Relaxed structures: CaPS3

In CaPS3, a fraction x of the P atoms was replaced by As. Every composition used one cell of 10 atoms with 2 of these sites, and the atoms and the lattice relaxed.

CaPS3 (R-3), relaxed in LDA (GPAW):
{"group": "R-3", "cell": {"a": 6.361, "c": 18.82}, "sites": [["Ca", "6c", 0, 0, 0.1891], ["P", "6c", 0, 0, 0.4418], ["S", "18f", 0, 0.3941, 0.7458]]}

Ca2AsPS6 (R3), relaxed in r2SCAN+D3(BJ) (our DFT code):
{"group": "R3", "cell": {"a": 6.543, "c": 19.544}, "sites": [["As", "3a", 0, 0, 0.4421], ["Ca", "3a", 0, 0, 0.177], ["Ca", "3a", 0, 0, 0.8229], ["P", "3a", 0, 0, 0.5607], ["S", "9b", 0.0207, 0.382, 0.2538], ["S", "9b", 0.0309, 0.6955, 0.0786]]}

Ca2AsPS6 (R3), relaxed in LDA (GPAW):
{"group": "R3", "cell": {"a": 6.413, "c": 19.023}, "sites": [["As", "3a", 0, 0, 0.5594], ["Ca", "3a", 0, 0, 0.185], ["Ca", "3a", 0, 0, 0.8145], ["P", "3a", 0, 0, 0.4383], ["S", "9b", 0.0535, 0.7035, 0.5895], ["S", "9b", 0.0559, 0.338, 0.0781]]}

CaAsS3 (R-3), relaxed in rVV10 (our DFT code):
{"group": "R-3", "cell": {"a": 6.641, "c": 19.658}, "sites": [["As", "6c", 0, 0, 0.437], ["Ca", "6c", 0, 0, 0.1747], ["S", "18f", 0.0006, 0.357, 0.2571]]}

CaAsS3 (R-3), relaxed in LDA (CP2K):
{"group": "R-3", "cell": {"a": 6.467, "c": 19.046}, "sites": [["As", "6c", 0, 0, 0.4369], ["Ca", "6c", 0, 0, 0.1811], ["S", "18f", 0.0108, 0.6354, 0.7419]]}
